Relaxed structures: Sr4Te3S

A uniaxial stress strained Sr4Te3S along [001]. Positive strain is tensile. The atoms and the rest of the lattice relaxed, so that the only stress is the imposed one.

Sr4Te3S (Pm-3m), relaxed in LDA (GPAW):
{"group": "Pm-3m", "cell": {"a": 6.399}, "sites": [["S", "1b", 0.5, 0.5, 0.5], ["Sr", "1a", 0, 0, 0], ["Sr", "3c", 0, 0.5, 0.5], ["Te", "3d", 0, 0, 0.5]]}

Sr4Te3S (Pm-3m), -1% uniaxial strain along [001], relaxed in PBEsol (VASP):
{"group": "P4/mmm", "cell": {"a": 6.488, "c": 6.416}, "sites": [["S", "1d", 0.5, 0.5, 0.5], ["Sr", "1a", 0, 0, 0], ["Sr", "1c", 0.5, 0.5, 0], ["Sr", "2e", 0, 0.5, 0.5], ["Te", "1b", 0, 0, 0.5], ["Te", "2f", 0, 0.5, 0]]}

Sr4Te3S (Pm-3m), -1% uniaxial strain along [001], relaxed in LDA (GPAW):
{"group": "P4/mmm", "cell": {"a": 6.406, "c": 6.336}, "sites": [["S", "1d", 0.5, 0.5, 0.5], ["Sr", "1a", 0, 0, 0], ["Sr", "1c", 0.5, 0.5, 0], ["Sr", "2e", 0, 0.5, 0.5], ["Te", "1b", 0, 0, 0.5], ["Te", "2f", 0, 0.5, 0]]}

Sr4Te3S (Pm-3m), -1% uniaxial strain along [001], relaxed in r2SCAN (VASP):
{"group": "P4/mmm", "cell": {"a": 6.58, "c": 6.507}, "sites": [["S", "1d", 0.5, 0.5, 0.5], ["Sr", "1a", 0, 0, 0], ["Sr", "1c", 0.5, 0.5, 0], ["Sr", "2e", 0, 0.5, 0.5], ["Te", "1b", 0, 0, 0.5], ["Te", "2f", 0, 0.5, 0]]}

Sr4Te3S (Pm-3m), +1% uniaxial strain along [001], relaxed in PBEsol (VASP):
{"group": "P4/mmm", "cell": {"a": 6.474, "c": 6.546}, "sites": [["S", "1d", 0.5, 0.5, 0.5], ["Sr", "1a", 0, 0, 0], ["Sr", "1c", 0.5, 0.5, 0], ["Sr", "2e", 0, 0.5, 0.5], ["Te", "1b", 0, 0, 0.5], ["Te", "2f", 0, 0.5, 0]]}

Sr4Te3S (Pm-3m), +1% uniaxial strain along [001], relaxed in LDA (GPAW):
{"group": "P4/mmm", "cell": {"a": 6.393, "c": 6.464}, "sites": [["S", "1d", 0.5, 0.5, 0.5], ["Sr", "1a", 0, 0, 0], ["Sr", "1c", 0.5, 0.5, 0], ["Sr", "2e", 0, 0.5, 0.5], ["Te", "1b", 0, 0, 0.5], ["Te", "2f", 0, 0.5, 0]]}

Sr4Te3S (Pm-3m), +1% uniaxial strain along [001], relaxed in r2SCAN (VASP):
{"group": "P4/mmm", "cell": {"a": 6.564, "c": 6.638}, "sites": [["S", "1d", 0.5, 0.5, 0.5], ["Sr", "1a", 0, 0, 0], ["Sr", "1c", 0.5, 0.5, 0], ["Sr", "2e", 0, 0.5, 0.5], ["Te", "1b", 0, 0, 0.5], ["Te", "2f", 0, 0.5, 0]]}

Sr4Te3S (Pm-3m), +2% uniaxial strain along [001], relaxed in PBEsol (VASP):
{"group": "P4/mmm", "cell": {"a": 6.467, "c": 6.611}, "sites": [["S", "1d", 0.5, 0.5, 0.5], ["Sr", "1a", 0, 0, 0], ["Sr", "1c", 0.5, 0.5, 0], ["Sr", "2e", 0, 0.5, 0.5], ["Te", "1b", 0, 0, 0.5], ["Te", "2f", 0, 0.5, 0]]}

Sr4Te3S (Pm-3m), +2% uniaxial strain along [001], relaxed in LDA (GPAW):
{"group": "P4/mmm", "cell": {"a": 6.386, "c": 6.528}, "sites": [["S", "1d", 0.5, 0.5, 0.5], ["Sr", "1a", 0, 0, 0], ["Sr", "1c", 0.5, 0.5, 0], ["Sr", "2e", 0, 0.5, 0.5], ["Te", "1b", 0, 0, 0.5], ["Te", "2f", 0, 0.5, 0]]}

Sr4Te3S (Pm-3m), +2% uniaxial strain along [001], relaxed in r2SCAN (VASP):
{"group": "P4/mmm", "cell": {"a": 6.557, "c": 6.704}, "sites": [["S", "1d", 0.5, 0.5, 0.5], ["Sr", "1a", 0, 0, 0], ["Sr", "1c", 0.5, 0.5, 0], ["Sr", "2e", 0, 0.5, 0.5], ["Te", "1b", 0, 0, 0.5], ["Te", "2f", 0, 0.5, 0]]}

Sr4Te3S (Pm-3m), +2% uniaxial strain along [001], other dimensions held, relaxed in PBEsol (VASP):
{"group": "P4/mmm", "cell": {"a": 6.481, "c": 6.611}, "sites": [["S", "1d", 0.5, 0.5, 0.5], ["Sr", "1a", 0, 0, 0], ["Sr", "1c", 0.5, 0.5, 0], ["Sr", "2e", 0, 0.5, 0.5], ["Te", "1b", 0, 0, 0.5], ["Te", "2f", 0, 0.5, 0]]}

Sr4Te3S (Pm-3m), +2% uniaxial strain along [001], other dimensions held, relaxed in LDA (GPAW):
{"group": "P4/mmm", "cell": {"a": 6.4, "c": 6.528}, "sites": [["S", "1d", 0.5, 0.5, 0.5], ["Sr", "1a", 0, 0, 0], ["Sr", "1c", 0.5, 0.5, 0], ["Sr", "2e", 0, 0.5, 0.5], ["Te", "1b", 0, 0, 0.5], ["Te", "2f", 0, 0.5, 0]]}

Sr4Te3S (Pm-3m), +2% uniaxial strain along [001], other dimensions held, relaxed in r2SCAN (VASP):
{"group": "P4/mmm", "cell": {"a": 6.572, "c": 6.704}, "sites": [["S", "1d", 0.5, 0.5, 0.5], ["Sr", "1a", 0, 0, 0], ["Sr", "1c", 0.5, 0.5, 0], ["Sr", "2e", 0, 0.5, 0.5], ["Te", "1b", 0, 0, 0.5], ["Te", "2f", 0, 0.5, 0]]}
